Relaxed structures: Rb4HFBr2

In Rb4HFBr2, a fraction x of the Rb atoms was replaced by Cs. Every composition used one cell of 8 atoms with 4 of these sites, and the atoms and the lattice relaxed.

Rb4HFBr2 (P2/m), relaxed in LDA (CP2K):
{"group": "P2/m", "cell": {"a": 7.476, "b": 4.311, "c": 7.593, "beta": 109.06}, "sites": [["Br", "1f", 0, 0.5, 0.5], ["Br", "1g", 0.5, 0, 0.5], ["F", "1e", 0.5, 0.5, 0], ["H", "1a", 0, 0, 0], ["Rb", "2m", 0.272, 0, 0.7968], ["Rb", "2n", 0.2431, 0.5, 0.2048]]}

CsRb3HFBr2 (Pm), relaxed in PBEsol (our DFT code):
{"group": "Pm", "cell": {"a": 7.846, "b": 4.444, "c": 7.965, "beta": 109.4}, "sites": [["Br", "1a", 0.5006, 0, 0.4904], ["Br", "1b", 0.992, 0.5, 0.4953], ["Cs", "1a", 0.2788, 0, 0.8009], ["F", "1b", 0.5193, 0.5, 0.9985], ["H", "1a", 0.9933, 0, 0.0055], ["Rb", "1a", 0.7292, 0, 0.2056], ["Rb", "1b", 0.2321, 0.5, 0.2183], ["Rb", "1b", 0.7547, 0.5, 0.7855]]}

Cs2Rb2HFBr2 (P2/m), unstable to distortion according to a learned potential, relaxed in PBEsol (our DFT code):
{"group": "P2/m", "cell": {"a": 7.831, "b": 4.584, "c": 8.03, "beta": 108.55}, "sites": [["Br", "1f", 0, 0.5, 0.5], ["Br", "1g", 0.5, 0, 0.5], ["Cs", "2n", 0.246, 0.5, 0.2003], ["F", "1e", 0.5, 0.5, 0], ["H", "1a", 0, 0, 0], ["Rb", "2m", 0.2637, 0, 0.7822]]}

Cs2Rb2HFBr2 (P2/m), unstable to distortion according to a learned potential, relaxed in LDA (CP2K):
{"group": "P2/m", "cell": {"a": 7.595, "b": 4.586, "c": 7.722, "beta": 108.09}, "sites": [["Br", "1f", 0, 0.5, 0.5], ["Br", "1g", 0.5, 0, 0.5], ["Cs", "2n", 0.255, 0.5, 0.2042], ["F", "1e", 0.5, 0.5, 0], ["H", "1a", 0, 0, 0], ["Rb", "2m", 0.2571, 0, 0.7935]]}

Cs3RbHFBr2 (Pm), relaxed in PBEsol (our DFT code):
{"group": "Pm", "cell": {"a": 7.921, "b": 4.619, "c": 8.132, "beta": 108.68}, "sites": [["Br", "1a", 0.504, 0, 0.4934], ["Br", "1b", 0.994, 0.5, 0.4927], ["Cs", "1a", 0.2706, 0, 0.7913], ["Cs", "1b", 0.2447, 0.5, 0.2035], ["Cs", "1b", 0.7536, 0.5, 0.7956], ["F", "1b", 0.5048, 0.5, 0.0024], ["H", "1a", 0.9908, 0, 0.0056], ["Rb", "1a", 0.7375, 0, 0.2156]]}

Cs4HFBr2 (P2/m), relaxed in PBEsol (our DFT code):
{"group": "P2/m", "cell": {"a": 8.04, "b": 4.649, "c": 8.246, "beta": 108.89}, "sites": [["Br", "1f", 0, 0.5, 0.5], ["Br", "1g", 0.5, 0, 0.5], ["Cs", "2m", 0.2702, 0, 0.793], ["Cs", "2n", 0.2445, 0.5, 0.2079], ["F", "1e", 0.5, 0.5, 0], ["H", "1a", 0, 0, 0]]}

Cs4HFBr2 (P2/m), relaxed in LDA (CP2K):
{"group": "P2/m", "cell": {"a": 7.946, "b": 4.587, "c": 7.954, "beta": 109.24}, "sites": [["Br", "1f", 0, 0.5, 0.5], ["Br", "1g", 0.5, 0, 0.5], ["Cs", "2m", 0.2736, 0, 0.7951], ["Cs", "2n", 0.2487, 0.5, 0.2082], ["F", "1e", 0.5, 0.5, 0], ["H", "1a", 0, 0, 0]]}
